Au12Sn3Sb (Fmm2)

Au12Sn3Sb was modelled from Ag3Sn (Pmmn) by replacing 25% of the Sn by Sb in an ordered pattern, then replacing Ag by Au.

Method
The geometry is from PBEsol (VASP, 500 eV cutoff) under symmetry constraints.

Computing times, on virtual CPUs of a shared Intel Xeon server
Method | k-points | One run
PBEsol (VASP) | 5×5×5 | 3.1 min on 4 CPUs
r2SCAN (VASP) | 5×5×5 | 6.1 min on 8 CPUs
One run is the wall time to compute the 16-atom cell from scratch, at fixed geometry with those k-points, plus any analysis of its bands, orbitals and charges, which differs between methods.

The density of states is a broadened average over interpolated bands, and can be 20% or more from the value at the Fermi level itself.

Structure
data_Au12Sn3Sb
_symmetry_space_group_name_H-M 'Fmm2'
_symmetry_Int_Tables_number 42
_cell_length_a 9.837
_cell_length_b 11.784
_cell_length_c 10.231
_cell_angle_alpha 90
_cell_angle_beta 90
_cell_angle_gamma 90
loop_
_atom_site_label
_atom_site_fract_x
_atom_site_fract_y
_atom_site_fract_z
Au1 0 0.2509 0.1626
Au2 0.252 0 0.3372
Au3 0 0.3729 0.4163
Au4 0 0.1254 0.4177
Au5 0.2511 0.1242 0.0828
Sb1 0 0 0.1687
Sn1 0 0 0.6679
Sn2 0.25 0.25 0.3323

Properties
Property | PBEsol
Formation energy (eV/atom) | −0.054
Volume per atom (Å³) | 18.53
Density of states within 0.4 eV of E_F (states/eV per atom) | 0.28

It has no band gap in PBEsol, and the states at the Fermi level are mainly Au d and Au s. The machine-learned potential PET-MAD-S 1.6 has no result, as it relaxes the crystal to another structure.